Relaxed structures: Ge5Si4C3

Shear strain was applied to Ge5Si4C3 between [001] and [010]. The strain is the decrease of the right angle between them, in hundredths of a radian. Indices refer to the conventional cell of the ordered crystal (Pm). Only the atoms relaxed in the strained cells.

Ge5Si4C3 (Pm), relaxed in PBEsol (GPAW):
{"group": "Pm", "cell": {"a": 6.289, "b": 3.537, "c": 8.783, "beta": 90.1}, "sites": [["C", "1a", 0.3775, 0, 0.6059], ["C", "1a", 0.6132, 0, 0.6581], ["C", "1b", 0.1808, 0.5, 0.9025], ["Ge", "1a", 0.0359, 0, 0.9733], ["Ge", "1a", 0.6576, 0, 0.8864], ["Ge", "1b", 0.2003, 0.5, 0.6746], ["Ge", "1b", 0.4861, 0.5, 0.2513], ["Ge", "1b", 0.7886, 0.5, 0.5949], ["Si", "1a", 0.0286, 0, 0.2526], ["Si", "1a", 0.3419, 0, 0.3883], ["Si", "1b", 0.4556, 0.5, 0.985], ["Si", "1b", 0.8341, 0.5, 0.3271]]}

Ge5Si4C3 (Pm), +1.8% shear strain between [001] and [010], relaxed in r2SCAN (VASP):
12
Lattice="-0.0092 -0.0001 -6.2581 0.0318 3.5687 0 8.7686 0.0798 -0.0085" pbc="T T T"
Si 2.872 1.806 -5.22
Ge 5.211 1.834 -4.952
Ge 7.807 3.632 -4.108
C 5.796 3.621 -3.863
Ge 2.223 1.825 -3.042
Si 8.651 1.847 -2.883
C 5.289 0.049 -2.349
Si 3.37 0.039 -2.15
Ge 5.948 1.842 -1.254
C 7.942 1.852 -1.149
Si 2.222 0.023 -0.159
Ge 8.577 3.639 -0.226

Ge5Si4C3 (Pm), +1.8% shear strain between [001] and [010], relaxed in PBEsol (GPAW):
12
Lattice="-0.0127 -0.0001 -6.2879 0.0318 3.5372 0 8.7835 0.0791 -0.0037" pbc="T T T"
Si 2.878 1.789 -5.245
Ge 5.23 1.82 -4.961
Ge 7.809 3.597 -4.138
C 5.773 0.053 -3.858
Ge 2.216 1.813 -3.057
Si 8.662 1.827 -2.869
C 5.317 0.051 -2.376
Si 3.407 0.041 -2.152
Ge 5.94 1.826 -1.262
C 7.942 1.835 -1.14
Si 2.219 0.023 -0.181
Ge 8.581 3.604 -0.229

Ge5Si4C3 (Pm), +3.6% shear strain between [001] and [010], relaxed in r2SCAN (VASP):
12
Lattice="-0.0092 -0.0003 -6.2581 0.0635 3.5687 -0.0001 8.7686 0.1596 -0.0085" pbc="T T T"
Si 2.888 1.829 -5.22
Ge 5.227 1.884 -4.952
Ge 7.838 3.694 -4.109
C 5.828 3.673 -3.863
Ge 2.237 1.866 -3.043
Si 8.668 1.91 -2.882
C 5.288 0.098 -2.349
Si 3.37 0.077 -2.151
Ge 5.964 1.9 -1.253
C 7.958 1.921 -1.149
Si 2.223 0.047 -0.159
Ge 8.61 3.71 -0.226

Ge5Si4C3 (Pm), +3.6% shear strain between [001] and [010], relaxed in PBEsol (GPAW):
12
Lattice="-0.0127 -0.0003 -6.2879 0.0636 3.5372 0 8.7835 0.1582 -0.0037" pbc="T T T"
Si 2.893 1.809 -5.245
Ge 5.245 1.872 -4.96
Ge 7.841 3.656 -4.138
C 5.773 0.105 -3.858
Ge 2.231 1.858 -3.057
Si 8.678 1.884 -2.869
C 5.317 0.103 -2.375
Si 3.407 0.083 -2.152
Ge 5.956 1.883 -1.262
C 7.958 1.902 -1.14
Si 2.219 0.045 -0.181
Ge 8.613 3.671 -0.229

Ge5Si4C3 (Pm), +5.4% shear strain between [001] and [010], relaxed in r2SCAN (VASP):
12
Lattice="-0.0092 -0.0004 -6.2581 0.0953 3.5687 -0.0001 8.7686 0.2395 -0.0085" pbc="T T T"
Si 2.904 1.851 -5.22
Ge 5.242 1.934 -4.951
Ge 7.869 3.757 -4.109
C 5.86 3.725 -3.862
Ge 2.252 1.905 -3.043
Si 8.684 1.972 -2.882
C 5.288 0.148 -2.35
Si 3.37 0.115 -2.151
Ge 5.98 1.959 -1.253
C 7.974 1.989 -1.149
Si 2.223 0.071 -0.16
Ge 8.642 3.781 -0.226

Ge5Si4C3 (Pm), +5.4% shear strain between [001] and [010], relaxed in PBEsol (GPAW):
12
Lattice="-0.0127 -0.0004 -6.2879 0.0954 3.5372 0 8.7835 0.2373 -0.0037" pbc="T T T"
Si 2.907 1.83 -5.244
Ge 5.258 1.924 -4.959
Ge 7.872 3.713 -4.138
C 5.773 0.158 -3.859
Ge 2.244 1.905 -3.057
Si 8.695 1.94 -2.869
C 5.317 0.155 -2.375
Si 3.407 0.126 -2.153
Ge 5.974 1.94 -1.261
C 7.975 1.968 -1.14
Si 2.22 0.067 -0.182
Ge 8.647 3.738 -0.229
